Sc3Hf2N4 (C2/m)

The starting structure is a calculated one from the Alexandria database (agm005689805).

We optimised the atoms and lattice with plane-wave r2SCAN in our DFT code, keeping the symmetry. We then ran the hybrid HSE06 (our DFT code) on the result. For comparison we relaxed it with PBEsol (our DFT code) and the machine-learned potential PET-OMAD-S.

Computing times, on virtual CPUs of a shared Intel Xeon server
Method | k-points | One run
r2SCAN (our DFT code) | 11×11×11 | 85 s on 6 CPUs
r2SCAN (VASP) | 11×11×11 | not given
PBEsol (our DFT code) | 11×11×11 | 82 s on 4 CPUs
r2SCAN+SOC (our DFT code) | 11×11×11 | 3.1 min on 8 CPUs
HSE06 (our DFT code) | 10×10×10 | 1.9 min on 16 CPUs
HISS (our DFT code) | 10×10×10 | 1.8 min on 16 CPUs
PET-OMAD-S | n/a | under 1 s on 1 CPU
One run is the wall time to compute the 9-atom cell from scratch, at fixed geometry with those k-points, plus any analysis of its bands, orbitals and charges, which differs between methods.

HSE06 tends to make a metal's bands too wide and its moments too large, so a GGA is often nearer to measurement. The density of states is a broadened average over interpolated bands, and can be 20% or more from the value at the Fermi level itself.

{"space_group": "C2/m (No. 12)", "abc_angstrom": [10.625, 3.217, 7.82], "angles": [90, 120.36, 90], "sites": [["N", "4i", 0.1992, 0, 0.3011], ["N", "4i", 0.4022, 0, 0.1045], ["Sc", "2a", 0, 0, 0], ["Sc", "4i", 0.7955, 0, 0.1929], ["Hf", "4i", 0.6047, 0, 0.3901]]}

At 0 K, PBEsol finds no imaginary vibration at the zone centre.

Property | r2SCAN | HSE06 | PBEsol | PET-OMAD-S
Formation energy (eV/atom) | −1.881 | n/a | −1.829 | −1.866
Volume per atom (Å³) | 12.82 | n/a | 12.56 | 12.53
Bulk modulus (GPa) | n/a | n/a | n/a | 181
Density of states at E_F (states/eV per atom) | 0.31 | 0.24 | 0.32 | n/a
Highest phonon at Γ (cm⁻¹) | n/a | n/a | 581 | 577

It has no band gap in r2SCAN, and the states at the Fermi level are mainly Hf d and Sc d. It has none in HSE06 or HISS either.